Computed properties of GaB4As5 (Imm2)

The starting structure is that of GaAl4Sb5 (Imm2), with Sb replaced by As and Al replaced by B.

How was it computed?
The geometry is from r2SCAN (our DFT code, 500 eV cutoff) under symmetry constraints. Single-point runs followed with the hybrid HSE06 (our DFT code). Values from PBEsol (GPAW) follow a separate relaxation.

Computing times, on virtual CPUs of a shared AMD EPYC server
Method | k-points | One run
r2SCAN (our DFT code) | 7×7×7 | 2.6 min on 1 CPU
r2SCAN (VASP) | 7×7×7 | not given
PBEsol (GPAW) | 7×7×7 | not given
LAK (VASP) | 7×7×7 | not given
r2SCAN-L (VASP) | 7×7×7 | not given
HSE06 (our DFT code) | 5×5×5 | 2.2 min on 2 CPUs
HISS (our DFT code) | 5×5×5 | 2.5 min on 2 CPUs
One run is the wall time to compute the 10-atom cell from scratch, at fixed geometry with those k-points, plus any analysis of its bands, orbitals and charges, which differs between methods. Semilocal runs correct the energies, forces and stresses of HSE06 (our DFT code) and HISS (our DFT code) for a coarse k-mesh, and a single run's time leaves them out.

The hardness isn't simulated, but is estimated as 0.151 times the shear modulus, by Teter's empirical rule. In tests on known covalent crystals, that was typically within 20% of the measured hardness, and at times 50% off. It leaves out the hardening of real samples by alloying, dopants and other defects. The HSE06 k-mesh is coarse, which can put its gap about 0.1 eV off.

Where are the atoms?
Orthorhombic, Imm2 (No. 44), with a = 3.489 Å, b = 17.584 Å, c = 4.974 Å
B 4d (0, 0.1064, 0.001), 4d (0, 0.2948, 0.995)
Ga 2b (1/2, 0, 0.500)
As 2a (0, 0, 0.810), 4d (0, 0.3870, 0.735), 4d (0, 0.2001, 0.739)

Ga has 4 As at 2.33 to 2.38 Å; B has 4 As at 2.07 to 2.12 Å.

What is known of its stability?
At 0 K, PBEsol finds no imaginary vibration at the zone centre.

What does the calculation predict?
Property | Method and value
Band gap (eV) | r2SCAN gives 0.69, HSE06 gives 1.08, PBEsol gives 0.25
Formation energy (eV/atom) | r2SCAN gives −0.071, PBEsol gives 0.020
Volume per atom (Å³) | r2SCAN gives 15.26, PBEsol gives 15.20
Bulk modulus (GPa) | PBEsol gives 121
Vickers hardness estimate (GPa) | PBEsol gives 14.7
Shear modulus (GPa) | PBEsol gives 98

In r2SCAN the gap is indirect; the valence edge is mainly As p. The hybrid HISS in our DFT code disagrees on the band gap, giving 1.37 eV.